Relaxed structures: GeSi5

One point defect at a time was put into GeSi5: Si vacancy (site 1 of 7); Si vacancy (site 2 of 7); H interstitial. The perfect cell has 48 atoms. Its lattice was held, and the atoms relaxed.

A neutral Si vacancy (site 1 of 7) in GeSi5 (C222), 48-atom cell, relaxed in r2SCAN:
{"group": "C2", "cell": {"a": 17.321, "b": 10.953, "c": 11.618, "beta": 116.58}, "sites": [["Ge", "4c", 0.1179, 0.3878, 0.9181], ["Ge", "4c", 0.1213, 0.8617, 0.9261], ["Ge", "4c", 0.1241, 0.8754, 0.5866], ["Ge", "4c", 0.1248, 0.3748, 0.5841], ["Si", "2a", 0, 0.1251, 0], ["Si", "2b", 0, 0.0048, 0.5], ["Si", "2b", 0, 0.5021, 0.5], ["Si", "4c", 0.0007, 0.1244, 0.3307], ["Si", "4c", 0.0015, 0.9968, 0.1655], ["Si", "4c", 0.0023, 0.6264, 0.3337], ["Si", "4c", 0.0126, 0.5228, 0.1629], ["Si", "4c", 0.1187, 0.7248, 0.0948], ["Si", "4c", 0.1218, 0.2528, 0.753], ["Si", "4c", 0.1242, 0.7456, 0.7532], ["Si", "4c", 0.1244, 0.2517, 0.085], ["Si", "4c", 0.1246, 0.251, 0.4133], ["Si", "4c", 0.1257, 0.87, 0.251], ["Si", "4c", 0.126, 0.7505, 0.4199], ["Si", "4c", 0.1264, 0.3799, 0.2498], ["Si", "4c", 0.2466, 0.1241, 0.8336], ["Si", "4c", 0.2479, 0.0027, 0.6664], ["Si", "4c", 0.2479, 0, 0.3311], ["Si", "4c", 0.248, 0.9981, 0.0013], ["Si", "4c", 0.2488, 0.1252, 0.1658], ["Si", "4c", 0.2491, 0.1251, 0.4984]]}

A neutral Si vacancy (site 1 of 7) in GeSi5 (C222), 48-atom cell, relaxed in PBEsol (doubtful: it relaxed to a cell whose proportions differ from the given one's by over 8%):
{"group": "C2", "cell": {"a": 17.291, "b": 10.936, "c": 11.599, "beta": 116.56}, "sites": [["Ge", "4c", 0.1164, 0.3906, 0.9182], ["Ge", "4c", 0.1207, 0.8591, 0.928], ["Ge", "4c", 0.124, 0.8756, 0.5872], ["Ge", "4c", 0.1248, 0.3744, 0.5843], ["Si", "2a", 0, 0.1253, 0], ["Si", "2b", 0, 0.0056, 0.5], ["Si", "2b", 0, 0.5021, 0.5], ["Si", "4c", 0.0002, 0.1243, 0.3296], ["Si", "4c", 0.0016, 0.9957, 0.165], ["Si", "4c", 0.0027, 0.6257, 0.3326], ["Si", "4c", 0.0137, 0.5303, 0.156], ["Si", "4c", 0.1142, 0.717, 0.0929], ["Si", "4c", 0.122, 0.2539, 0.7546], ["Si", "4c", 0.1238, 0.2522, 0.4116], ["Si", "4c", 0.124, 0.745, 0.7537], ["Si", "4c", 0.1244, 0.2525, 0.085], ["Si", "4c", 0.1254, 0.8674, 0.2495], ["Si", "4c", 0.1255, 0.3825, 0.2483], ["Si", "4c", 0.1261, 0.7502, 0.4205], ["Si", "4c", 0.247, 0.1245, 0.835], ["Si", "4c", 0.2472, 0.999, 0.33], ["Si", "4c", 0.2476, 0.9969, 0.0015], ["Si", "4c", 0.2476, 0.0039, 0.6665], ["Si", "4c", 0.2483, 0.1253, 0.497], ["Si", "4c", 0.2487, 0.1252, 0.1656]]}

A neutral Si vacancy (site 2 of 7) in GeSi5 (C222), 48-atom cell, relaxed in r2SCAN:
47
Lattice="-2.7379 -8.2166 -5.4764 2.7379 8.2166 -5.4764 8.2139 -8.2166 0" pbc="T T T"
Si 6.858 -6.846 -9.598
Si 4.119 -4.104 -9.612
Si 1.364 -1.351 -9.583
Si 8.214 -8.204 -8.225
Ge -0.005 -5.471 -8.205
Ge 5.482 -5.458 -8.186
Ge 2.76 -2.735 -8.191
Ge 8.215 -2.731 -8.194
Si 5.49 -0.01 -8.19
Si 1.385 -9.57 -6.859
Si 6.81 -9.575 -6.903
Si 4.084 -6.913 -6.89
Si 1.373 -4.109 -6.803
Si 4.161 -1.359 -6.775
Si 9.604 -1.35 -6.801
Si 6.855 1.282 -6.76
Si 1.35 1.351 -6.842
Si 4.117 4.092 -6.811
Si 6.844 -4.054 -6.738
Si 5.467 -13.661 -5.52
Si 2.74 -10.94 -5.491
Si 0.005 -8.216 -5.478
Si 5.472 -8.226 -5.493
Si 2.745 -5.515 -5.497
Si 8.219 -5.49 -5.471
Si -0.029 -2.721 -5.506
Si 2.727 0.003 -5.479
Si 5.489 2.714 -5.469
Si 2.761 5.473 -5.474
Si 8.22 -0.081 -5.369
Si 5.516 -2.668 -5.332
Si 6.837 -12.318 -4.144
Si 4.095 -9.572 -4.116
Si 1.397 -6.874 -4.108
Si 6.856 -6.874 -4.117
Si 4.12 -4.134 -4.119
Si 9.566 -4.083 -4.147
Si 1.341 -1.36 -4.128
Si 4.125 1.337 -4.125
Ge 8.097 -2.581 -2.957
Si 5.469 -0.074 -2.821
Ge 0 -5.482 -2.745
Ge 5.483 -5.511 -2.702
Ge 2.726 -2.755 -2.747
Si -0.002 -0.006 -2.736
Si 6.856 -4.041 -1.41
Si 1.349 1.355 -1.357

A neutral Si vacancy (site 2 of 7) in GeSi5 (C222), 48-atom cell, relaxed in PBEsol (doubtful: it relaxed to a cell whose proportions differ from the given one's by over 8%):
47
Lattice="-2.7341 -8.2016 -5.4682 2.7341 8.2016 -5.4682 8.2017 -8.2014 0" pbc="T T T"
Si 6.853 -6.808 -9.617
Si 4.117 -4.101 -9.599
Si 1.378 -1.36 -9.555
Si 8.199 -8.173 -8.239
Ge -0.024 -5.437 -8.192
Ge 5.482 -5.449 -8.171
Ge 2.787 -2.731 -8.15
Ge 8.21 -2.723 -8.165
Si 5.503 -0.027 -8.147
Si 6.738 -9.546 -6.968
Si 4.072 -6.902 -6.881
Si -1.388 -6.839 -6.819
Si 1.367 -4.097 -6.785
Si 9.608 -1.336 -6.776
Si 1.354 1.336 -6.837
Si 4.123 4.065 -6.803
Si 6.832 -4.047 -6.711
Si 4.209 -1.386 -6.705
Si 6.88 1.212 -6.679
Si 5.446 -13.586 -5.555
Si 2.733 -10.921 -5.492
Si 0.001 -8.198 -5.462
Si 5.462 -8.209 -5.488
Si 2.732 -5.512 -5.481
Si 8.215 -5.485 -5.466
Si -0.072 -2.699 -5.542
Si 2.737 -0.008 -5.472
Si 5.495 2.687 -5.457
Si 2.772 5.45 -5.467
Si 5.59 -2.667 -5.199
Si 8.209 -0.184 -5.241
Si 6.823 -12.286 -4.148
Si 4.09 -9.56 -4.11
Si 1.41 -6.881 -4.083
Si 6.85 -6.863 -4.111
Si 4.121 -4.165 -4.095
Si 9.521 -4.04 -4.146
Si 1.32 -1.358 -4.145
Si 4.117 1.334 -4.109
Ge 7.929 -2.397 -3.182
Ge -0.003 -5.475 -2.752
Ge 2.711 -2.76 -2.76
Si 5.479 -0.1 -2.817
Ge 5.479 -5.531 -2.658
Si 0.003 -0.006 -2.732
Si 6.852 -3.968 -1.477
Si 4.106 -1.346 -1.384

A neutral H interstitial in GeSi5 (C222), 48-atom cell, relaxed in r2SCAN:
49
Lattice="-2.7379 -8.2166 -5.4764 2.7379 8.2166 -5.4764 8.2139 -8.2166 0" pbc="T T T"
H 0.664 -2.027 -10.232
Si 6.882 -6.84 -9.588
Si 4.12 -4.098 -9.623
Si 1.613 -1.092 -9.336
Ge 5.494 -10.921 -8.184
Si 2.754 -8.205 -8.199
Ge 0.023 -5.468 -8.198
Ge 5.484 -5.466 -8.207
Si 8.212 -8.139 -8.138
Ge 2.814 -2.745 -8.143
Si 4.123 -12.306 -6.795
Si 1.396 -9.57 -6.837
Si 6.877 -9.554 -6.806
Si 4.107 -6.851 -6.826
Si -1.375 -6.849 -6.825
Si 1.379 -4.092 -6.785
Si 6.851 -4.098 -6.792
Si 4.171 -1.328 -6.791
Si 1.375 1.401 -6.785
Si 6.851 1.366 -6.817
Si 2.498 5.244 -5.717
Si 5.497 -13.685 -5.469
Si 2.737 -10.935 -5.477
Si 0.073 -8.156 -5.496
Si 5.471 -8.214 -5.461
Si 2.779 -5.456 -5.467
Si 0.014 -2.711 -5.459
Si 2.753 0.013 -5.462
Si 8.231 0.017 -5.456
Si 5.486 2.728 -5.459
Si 8.188 -5.487 -5.444
Si 5.517 -2.706 -5.445
Si 4.077 -9.56 -4.125
Si 6.847 -6.871 -4.099
Si 1.436 -6.839 -4.121
Si -1.355 -4.091 -4.135
Si 4.139 -4.082 -4.135
Si 9.533 -4.144 -4.097
Si 1.367 -1.339 -4.108
Si 6.859 -1.332 -4.094
Si 4.133 1.359 -4.101
Ge 5.452 -10.953 -2.755
Ge 0.008 -5.492 -2.757
Si 2.76 -8.199 -2.724
Ge 5.49 -5.461 -2.72
Ge 2.753 -2.721 -2.74
Si 0.017 0.012 -2.73
Si 6.816 -9.541 -1.403
Si 1.406 -4.148 -1.375

A neutral H interstitial in GeSi5 (C222), 48-atom cell, relaxed in PBEsol (doubtful: it relaxed to a cell whose proportions differ from the given one's by over 8%):
49
Lattice="-2.7341 -8.2016 -5.4682 2.7341 8.2016 -5.4682 8.2017 -8.2014 0" pbc="T T T"
H 0.654 -2.018 -10.213
Si 6.871 -6.826 -9.578
Si 4.117 -4.092 -9.611
Si 1.616 -1.083 -9.319
Ge 5.484 -10.9 -8.172
Si 2.748 -8.188 -8.186
Ge 0.026 -5.461 -8.187
Ge 5.477 -5.457 -8.192
Si 8.196 -8.121 -8.124
Ge 2.812 -2.744 -8.131
Si 4.117 -12.285 -6.782
Si 1.398 -9.552 -6.824
Si 6.868 -9.537 -6.794
Si -1.375 -6.833 -6.812
Si 4.1 -6.84 -6.813
Si 1.375 -4.085 -6.772
Si 6.841 -4.089 -6.779
Si 4.165 -1.323 -6.779
Si 1.376 1.396 -6.773
Si 6.841 1.364 -6.806
Si 2.492 5.232 -5.712
Si 5.487 -13.659 -5.46
Si 2.736 -10.916 -5.469
Si 5.464 -8.198 -5.456
Si 0.074 -8.139 -5.493
Si 2.775 -5.445 -5.463
Si 0.014 -2.705 -5.451
Si 2.749 0.012 -5.452
Si 8.173 -5.481 -5.438
Si 5.507 -2.701 -5.437
Si 8.217 0.017 -5.447
Si 5.48 2.722 -5.449
Si 4.071 -9.541 -4.122
Si 6.836 -6.861 -4.093
Si 1.436 -6.826 -4.116
Si -1.353 -4.083 -4.134
Si 4.132 -4.076 -4.129
Si 9.516 -4.14 -4.091
Si 1.364 -1.336 -4.105
Si 6.846 -1.328 -4.089
Si 4.129 1.354 -4.099
Ge 5.444 -10.934 -2.752
Ge 0.007 -5.481 -2.753
Si 2.756 -8.185 -2.72
Ge 5.483 -5.451 -2.714
Ge 2.748 -2.713 -2.736
Si 0.019 0.011 -2.726
Si 6.804 -9.519 -1.4
Si 1.408 -4.143 -1.371
